Tetragonal Rb2Sc2Bi2Se from first principles

The starting structure is a calculated one from the Alexandria database (agm004541965).

Method
We optimised the atoms and lattice with plane-wave r2SCAN in VASP, keeping the symmetry. We then ran the hybrid HSE06 (VASP) on the result. For comparison we relaxed it with PBEsol (GPAW) and the machine-learned potential PET-OMat-S.

Computing times, on virtual CPUs of a shared Intel Xeon server
Method | k-points | One run
r2SCAN (VASP) | 7×7×7 | not given
r2SCAN (GPAW) | 7×7×7 | 10 min on 8 CPUs
PBEsol (GPAW) | 7×7×7 | 2.7 min on 8 CPUs
SCAN (GPAW) | 7×7×7 | 15 min on 6 CPUs
HSE06 (VASP) | 6×6×6 | not given
PET-OMat-S | n/a | under 1 s on 1 CPU
One run is the wall time to compute the 7-atom cell from scratch, at fixed geometry with those k-points, plus any analysis of its bands, orbitals and charges, which differs between methods. HSE06 (VASP) takes its exact exchange from every second k-point along each axis.

HSE06 tends to make a metal's bands too wide and its moments too large, so a GGA is often nearer to measurement. The density of states is a broadened average over interpolated bands, and can be 20% or more from the value at the Fermi level itself.

Structure
The crystal is tetragonal (I4/mmm). Its primitive cell in POSCAR format:
Rb2Sc2Bi2Se
1.0
0 -5.1214 0
-5.1214 0 0
2.5607 -2.5607 -9.3743
Sc Se Rb Bi
2 1 2 2
Direct
0.5 0 0
0 0.5 0
0 0 0
0.1811 0.8189 0.6378
0.8189 0.1811 0.3622
0.3953 0.6047 0.2095
0.6047 0.3953 0.7905

Stability
At 0 K, PET-OMat-S finds no imaginary vibration in a supercell of 28 atoms.

Properties
Property | r2SCAN | HSE06 | PBEsol | PET-OMat-S
Formation energy (eV/atom) | −1.041 | n/a | −0.887 | −0.840
Volume per atom (Å³) | 35.12 | n/a | 33.80 | 35.81
Bulk modulus (GPa) | n/a | n/a | n/a | 23
Density of states at E_F (states/eV per atom) | 0.21 | 0.12 | 0.28 | n/a

It has no band gap in r2SCAN, and the states at the Fermi level are mainly Bi p and Sc d. It has none in HSE06 either.